Relaxed structures: Ge2Si7C3

In Ge2Si7C3, one Ge atom in 6 (4-fold site) was replaced by As, In or Bi. All runs used one cell of 36 atoms, in which the atoms and the lattice relaxed.

Ge2Si7C3 (Cm), relaxed in r2SCAN (VASP):
{"group": "Cm", "cell": {"a": 12.973, "b": 3.466, "c": 8.565, "beta": 105.93}, "sites": [["C", "2a", 0.1438, 0, 0.2434], ["C", "2a", 0.1956, 0, 0.4336], ["C", "2a", 0.4081, 0, 0.2609], ["Ge", "2a", 0.045, 0.5, 0.1678], ["Ge", "2a", 0.47, 0, 0.8705], ["Si", "2a", 0.0902, 0, 0.5549], ["Si", "2a", 0.0974, 0.5, 0.729], ["Si", "2a", 0.2419, 0.5, 0.9491], ["Si", "2a", 0.2596, 0, 0.1277], ["Si", "2a", 0.2763, 0.5, 0.5], ["Si", "2a", 0.3531, 0.5, 0.7851], ["Si", "2a", 0.4191, 0.5, 0.378]]}

Ge2Si7C3 (Cm), relaxed in PBE (VASP):
{"group": "Cm", "cell": {"a": 13.025, "b": 3.482, "c": 8.622, "beta": 105.85}, "sites": [["C", "2a", 0.1444, 0, 0.2446], ["C", "2a", 0.1954, 0, 0.4322], ["C", "2a", 0.4082, 0, 0.262], ["Ge", "2a", 0.0456, 0.5, 0.1687], ["Ge", "2a", 0.47, 0, 0.8695], ["Si", "2a", 0.0906, 0, 0.5543], ["Si", "2a", 0.0985, 0.5, 0.7286], ["Si", "2a", 0.242, 0.5, 0.9503], ["Si", "2a", 0.2601, 0, 0.1297], ["Si", "2a", 0.275, 0.5, 0.4985], ["Si", "2a", 0.3513, 0.5, 0.7832], ["Si", "2a", 0.4187, 0.5, 0.3783]]}

As substituting for Ge (4-fold site) in Ge2Si7C3 (Cm), 1 in 6, relaxed in r2SCAN (VASP):
36
Lattice="-6.4638 -5.2535 0.0278 6.4638 -5.2535 -0.0278 -2.3227 0 8.2063" pbc="T T T"
Si 3.05 -7.005 1.021
Si 3.067 -3.515 1.029
Si -3.396 -5.241 1.057
Ge 0.189 -8.748 1.384
Ge 0.189 -5.261 1.384
Ge 0.195 -1.751 1.453
C 1.285 -7.005 1.979
C -5.173 -5.231 2.008
C 1.291 -3.525 1.98
C -1.793 -1.751 2.143
C -1.79 -8.757 2.159
C -1.79 -5.252 2.159
Si -1.929 -7.005 3.108
Si 4.537 -5.252 3.073
Si -1.927 -3.504 3.101
C 1.526 -7.005 3.543
C 1.523 -3.504 3.549
C -4.941 -5.252 3.576
Si -4.066 -7.005 4.098
Si 2.405 -5.269 4.061
Si -4.059 -3.487 4.089
Si -0.119 -7.005 4.553
Si -6.59 -5.247 4.584
Si -0.126 -3.509 4.556
Si -0.427 -8.75 5.964
Si -0.427 -5.259 5.964
Si -0.389 -1.751 5.975
Si -3.737 -7.005 6.446
Si 2.744 -5.243 6.418
Si -3.72 -3.513 6.446
Ge -2.414 -8.751 7.138
Ge -2.414 -5.259 7.138
As -2.413 -1.751 7.123
Si -5.545 -7.005 7.849
Si 0.92 -5.262 7.79
Si -5.543 -3.494 7.818

As substituting for Ge (4-fold site) in Ge2Si7C3 (Cm), 1 in 6, relaxed in PBE (VASP):
36
Lattice="-6.4905 -5.287 0.0275 6.4905 -5.287 -0.0275 -2.3316 0 8.2597" pbc="T T T"
Si 3.061 -7.049 1.04
Si 3.081 -3.54 1.048
Si -3.41 -5.272 1.075
Ge 0.194 -8.804 1.395
Ge 0.194 -5.295 1.395
Ge 0.201 -1.762 1.468
C 1.292 -7.049 2.001
C -5.188 -5.261 2.03
C 1.302 -3.551 2.003
C -1.798 -8.813 2.182
C -1.798 -5.286 2.182
C -1.804 -1.762 2.166
Si -1.939 -7.049 3.131
Si 4.554 -5.286 3.096
Si -1.936 -3.526 3.124
C 1.531 -7.049 3.552
C -4.961 -5.283 3.587
C 1.53 -3.528 3.559
Si -4.095 -7.049 4.118
Si 2.404 -5.304 4.08
Si -4.086 -3.508 4.108
Si -0.111 -7.049 4.581
Si -6.608 -5.28 4.611
Si -0.117 -3.532 4.583
Si -0.412 -8.806 6
Si -0.412 -5.292 6
Si -0.368 -1.762 6.01
Si 2.739 -5.276 6.449
Si -3.768 -7.049 6.478
Si -3.751 -3.535 6.476
Ge -2.426 -8.807 7.17
Ge -2.426 -5.292 7.17
As -2.423 -1.762 7.157
Si -5.568 -7.049 7.915
Si 0.922 -5.297 7.854
Si -5.568 -3.515 7.881

In substituting for Ge (4-fold site) in Ge2Si7C3 (Cm), 1 in 6, relaxed in r2SCAN (VASP):
36
Lattice="-6.5009 -5.1611 0.0202 6.5009 -5.1611 -0.0202 -2.3264 0 8.3734" pbc="T T T"
Si 3.092 -6.881 1.074
Si -3.433 -5.171 1.079
Si 3.068 -3.431 1.059
Ge 0.192 -8.62 1.404
Ge 0.192 -5.142 1.404
Ge 0.207 -1.72 1.46
C 1.302 -6.881 2.034
C -5.189 -5.175 2.081
C 1.312 -3.426 2.061
C -1.805 -8.606 2.185
C -1.805 -5.157 2.185
C -1.81 -1.72 2.23
Si -1.927 -6.881 3.166
Si 4.579 -5.165 3.17
Si -1.922 -3.437 3.19
C 1.524 -6.881 3.61
C -4.949 -5.142 3.63
C 1.552 -3.459 3.609
Si -4.054 -6.881 4.219
Si 2.431 -5.151 4.166
Si -4.07 -3.451 4.186
Si -0.125 -6.881 4.641
Si -6.587 -5.15 4.644
Si -0.086 -3.451 4.624
Si -0.324 -1.72 6.024
Si -0.425 -8.608 6.092
Si -0.425 -5.155 6.092
Si 2.63 -5.07 6.492
Si -3.87 -3.532 6.512
Si -3.709 -6.881 6.603
Ge -2.398 -8.649 7.301
Ge -2.398 -5.114 7.301
In -2.399 -1.72 7.322
Si -5.553 -6.881 7.948
Si 0.905 -5.157 7.951
Si -5.596 -3.444 7.971

In substituting for Ge (4-fold site) in Ge2Si7C3 (Cm), 1 in 6, relaxed in PBE (VASP):
36
Lattice="-6.5225 -5.1825 0.0204 6.5225 -5.1825 -0.0204 -2.3342 0 8.4357" pbc="T T T"
Si 3.103 -6.91 1.111
Si -3.442 -5.195 1.104
Si 3.08 -3.442 1.084
Ge 0.203 -8.658 1.425
Ge 0.203 -5.162 1.425
Ge 0.215 -1.728 1.479
C 1.313 -6.91 2.059
C -5.201 -5.2 2.104
C 1.322 -3.437 2.084
C -1.811 -8.642 2.208
C -1.811 -5.179 2.208
C -1.812 -1.728 2.258
Si -1.939 -6.91 3.191
Si 4.59 -5.184 3.196
Si -1.932 -3.453 3.216
C 1.529 -6.91 3.622
C -4.964 -5.166 3.644
C 1.558 -3.472 3.624
Si -4.08 -6.91 4.238
Si 2.426 -5.174 4.177
Si -4.097 -3.463 4.198
Si -0.116 -6.91 4.666
Si -6.599 -5.174 4.673
Si -0.077 -3.464 4.652
Si -0.402 -8.644 6.135
Si -0.402 -5.176 6.135
Si -0.318 -1.728 6.073
Si 2.6 -5.076 6.518
Si -3.922 -3.562 6.538
Si -3.731 -6.91 6.634
Ge -2.397 -8.701 7.348
Ge -2.397 -5.119 7.348
In -2.423 -1.728 7.372
Si -5.569 -6.91 8.013
Si 0.903 -5.185 8.03
Si -5.62 -3.453 8.05

Bi substituting for Ge (4-fold site) in Ge2Si7C3 (Cm), 1 in 6, relaxed in r2SCAN (VASP):
36
Lattice="-6.5013 -5.2866 0.031 6.5013 -5.2866 -0.031 -2.34 0 8.2763" pbc="T T T"
Si 3.079 -7.049 1.043
Si 3.077 -3.532 1.045
Si -3.425 -5.279 1.076
Ge 0.182 -8.814 1.397
Ge 0.182 -5.284 1.397
Ge 0.208 -1.762 1.553
C 1.291 -7.049 2.001
C -5.199 -5.275 2.037
C 1.302 -3.536 2.006
C -1.81 -8.822 2.188
C -1.81 -5.276 2.188
C -1.815 -1.762 2.202
Si -1.942 -7.049 3.136
Si 4.561 -5.291 3.121
Si -1.94 -3.52 3.152
C 1.523 -7.049 3.571
C -4.955 -5.258 3.589
C 1.546 -3.553 3.558
Si -4.085 -7.049 4.135
Si 2.404 -5.288 4.077
Si -4.097 -3.523 4.108
Si -0.128 -7.049 4.594
Si -6.592 -5.258 4.609
Si -0.091 -3.553 4.578
Si -0.447 -8.808 6.012
Si -0.447 -5.29 6.012
Si -0.167 -1.762 5.953
Si 2.619 -5.132 6.417
Si -3.882 -3.68 6.448
Si -3.719 -7.049 6.506
Ge -2.435 -8.807 7.197
Ge -2.435 -5.29 7.197
Bi -2.411 -1.762 7.151
Si -5.512 -7.049 7.941
Si 0.876 -5.286 7.875
Si -5.625 -3.525 7.906

Bi substituting for Ge (4-fold site) in Ge2Si7C3 (Cm), 1 in 6, relaxed in PBE (VASP):
36
Lattice="-6.5352 -5.2978 0.0271 6.5352 -5.2978 -0.0271 -2.3469 0 8.339" pbc="T T T"
Si 3.097 -7.064 1.081
Si -3.439 -5.285 1.105
Si 3.096 -3.545 1.078
Ge 0.193 -8.831 1.422
Ge 0.193 -5.297 1.422
Ge 0.217 -1.766 1.576
C 1.31 -7.064 2.03
C 1.323 -3.553 2.03
C -5.213 -5.277 2.057
C -1.818 -8.842 2.213
C -1.818 -5.285 2.213
C -1.826 -1.766 2.227
Si -1.961 -7.064 3.163
Si 4.582 -5.304 3.154
Si -1.953 -3.525 3.181
C 1.531 -7.064 3.588
C -4.979 -5.263 3.598
C 1.556 -3.567 3.571
Si -4.126 -7.064 4.146
Si 2.408 -5.301 4.096
Si -4.127 -3.528 4.123
Si -0.121 -7.064 4.617
Si -6.614 -5.268 4.629
Si -0.079 -3.562 4.602
Si -0.14 -1.766 5.997
Si -0.432 -8.826 6.056
Si -0.432 -5.302 6.056
Si 2.609 -5.129 6.448
Si -3.762 -7.064 6.529
Si -3.926 -3.701 6.475
Bi -2.421 -1.766 7.195
Ge -2.436 -8.824 7.251
Ge -2.436 -5.304 7.251
Si 0.885 -5.301 7.942
Si -5.535 -7.064 8.008
Si -5.651 -3.528 7.969
